Relaxed structures: BaMnSb2

Biaxial strain was applied to BaMnSb2 in the (001) plane. Positive strain is tensile. The atoms and the rest of the lattice relaxed, so that the only stress is the imposed one.

BaMnSb2 (I4/mmm), -1% biaxial strain in the (001) plane, spin-polarized, relaxed in PBE:
{"group": "I4/mmm", "cell": {"a": 4.415, "c": 24.754}, "sites": [["Ba", "4e", 0, 0, 0.1134], ["Mn", "4d", 0, 0.5, 0.25], ["Sb", "4c", 0, 0.5, 0], ["Sb", "4e", 0, 0, 0.3147]]}

BaMnSb2 (I4/mmm), -0.5% biaxial strain in the (001) plane, spin-polarized, relaxed in PBE:
{"group": "I4/mmm", "cell": {"a": 4.437, "c": 24.65}, "sites": [["Ba", "4e", 0, 0, 0.1137], ["Mn", "4d", 0, 0.5, 0.25], ["Sb", "4c", 0, 0.5, 0], ["Sb", "4e", 0, 0, 0.3146]]}

BaMnSb2 (I4/mmm), +0.5% biaxial strain in the (001) plane, spin-polarized, relaxed in PBE:
{"group": "I4/mmm", "cell": {"a": 4.482, "c": 24.44}, "sites": [["Ba", "4e", 0, 0, 0.1143], ["Mn", "4d", 0, 0.5, 0.25], ["Sb", "4c", 0, 0.5, 0], ["Sb", "4e", 0, 0, 0.3144]]}

BaMnSb2 (I4/mmm), +1% biaxial strain in the (001) plane, spin-polarized, relaxed in PBE:
{"group": "I4/mmm", "cell": {"a": 4.504, "c": 24.336}, "sites": [["Ba", "4e", 0, 0, 0.1146], ["Mn", "4d", 0, 0.5, 0.25], ["Sb", "4c", 0, 0.5, 0], ["Sb", "4e", 0, 0, 0.3143]]}

BaMnSb2 (I4/mmm), +1% biaxial strain in the (001) plane, other dimensions held, spin-polarized, relaxed in PBE:
{"group": "I4/mmm", "cell": {"a": 4.504, "c": 24.545}, "sites": [["Ba", "4e", 0, 0, 0.1142], ["Mn", "4d", 0, 0.5, 0.25], ["Sb", "4c", 0, 0.5, 0], ["Sb", "4e", 0, 0, 0.314]]}
